Computed properties of Ca2TaPbO6 (R3)

The starting structure is a calculated one from the Alexandria database (agm004952274).

Method
PBEsol: plane-wave DFT (our DFT code), gave the structure
MACE-MPA-0: machine-learned potential, relaxed for itself

Computing times, on virtual CPUs of a shared AMD EPYC server
Method | k-points | One run
PBEsol (our DFT code) | 7×7×7 | 63 s on 1 CPU
MS-PBEl (VASP) | 7×7×7 | not given
r2SCAN (VASP) | 7×7×7 | not given
HSE06 (our DFT code) | 7×7×7 | 63 s on 6 CPUs
MACE-MPA-0 | n/a | under 1 s on 1 CPU
One run is the wall time to compute the 10-atom cell from scratch, at fixed geometry with those k-points, plus any analysis of its bands, orbitals and charges, which differs between methods.

A machine-learned potential finds that this structure, once disturbed, distorts and gains at least 16 meV per atom. The density of states is a broadened average over interpolated bands, and can be 20% or more from the value at the Fermi level itself. A review of the runs doubts the density of states, as the average over energy may be far from the value at the Fermi level itself, and can even change the other way.

Properties
Method | Formation energy (eV/atom) | Volume per atom (Å³) | Bulk modulus (GPa) | Density of states at E_F (states/eV per atom)
PBEsol | −2.535 | 13.89 | n/a | 0.36
MACE-MPA-0 | −2.664 | 14.61 | 107 | n/a

It has no band gap in PBEsol, and the states at the Fermi level are mainly O p and Pb s. It has none in HSE06 either.

Stability
At 0 K, MACE-MPA-0 finds it unstable, with imaginary vibration in a supercell of 80 atoms (down to 109i cm⁻¹).

Structure
data_Ca2TaPbO6
_symmetry_space_group_name_H-M 'R3'
_symmetry_Int_Tables_number 146
_cell_length_a 5.697
_cell_length_b 5.697
_cell_length_c 14.821
_cell_angle_alpha 90
_cell_angle_beta 90
_cell_angle_gamma 120
loop_
_atom_site_label
_atom_site_fract_x
_atom_site_fract_y
_atom_site_fract_z
O1 0.3489 0.0585 0.1044
O2 0.3182 0.3873 0.2827
Ca1 0 0 0.9989
Ca2 0 0 0.4925
Ta1 0 0 0.7085
Pb1 0 0 0.2194